Relaxed structures: V3Pt

In V3Pt, every V atom was replaced by Mn, Hf or W. Each began in the structure of V3Pt, and the atoms and the lattice relaxed within its symmetry.

V3Pt (Pm-3n), relaxed in WC (GPAW):
{"group": "Pm-3n", "cell": {"a": 4.773}, "sites": [["Pt", "2a", 0, 0, 0], ["V", "6c", 0, 0.5, 0.25]]}

Mn3Pt (Pm-3n), spin-polarized, not the ground state, relaxed in WC (GPAW):
{"group": "Pm-3n", "cell": {"a": 4.567}, "sites": [["Mn", "6c", 0, 0.5, 0.25], ["Pt", "2a", 0, 0, 0]]}

Mn3Pt (Pm-3n), spin-polarized, not the ground state, relaxed in HSE06 (our DFT code):
{"group": "Pm-3n", "cell": {"a": 5.105}, "sites": [["Mn", "6c", 0, 0.5, 0.25], ["Pt", "2a", 0, 0, 0]]}

Hf3Pt (Pm-3n), relaxed in WC (GPAW):
{"group": "Pm-3n", "cell": {"a": 5.354}, "sites": [["Hf", "6c", 0, 0.5, 0.25], ["Pt", "2a", 0, 0, 0]]}

Hf3Pt (Pm-3n), relaxed in HSE06 (our DFT code):
{"group": "Pm-3n", "cell": {"a": 5.395}, "sites": [["Hf", "6c", 0, 0.5, 0.25], ["Pt", "2a", 0, 0, 0]]}

W3Pt (Pm-3n), relaxed in WC (GPAW):
{"group": "Pm-3n", "cell": {"a": 4.998}, "sites": [["Pt", "2a", 0, 0, 0], ["W", "6c", 0, 0.5, 0.25]]}

W3Pt (Pm-3n), held on the lattice of V3Pt, relaxed in r2SCAN (our DFT code):
{"group": "Pm-3n", "cell": {"a": 4.783}, "sites": [["Pt", "2a", 0, 0, 0], ["W", "6c", 0, 0.5, 0.25]]}

W3Pt (Pm-3n), held on the lattice of V3Pt, relaxed in PBEsol (our DFT code):
{"group": "Pm-3n", "cell": {"a": 4.754}, "sites": [["Pt", "2a", 0, 0, 0], ["W", "6c", 0, 0.5, 0.25]]}

W3Pt (Pm-3n), held on the lattice of V3Pt, relaxed in WC (GPAW):
{"group": "Pm-3n", "cell": {"a": 4.773}, "sites": [["Pt", "2a", 0, 0, 0], ["W", "6c", 0, 0.5, 0.25]]}

W3Pt (Pm-3n), held on the lattice of V3Pt, relaxed in HSE06 (our DFT code):
{"group": "Pm-3n", "cell": {"a": 4.763}, "sites": [["Pt", "2a", 0, 0, 0], ["W", "6c", 0, 0.5, 0.25]]}
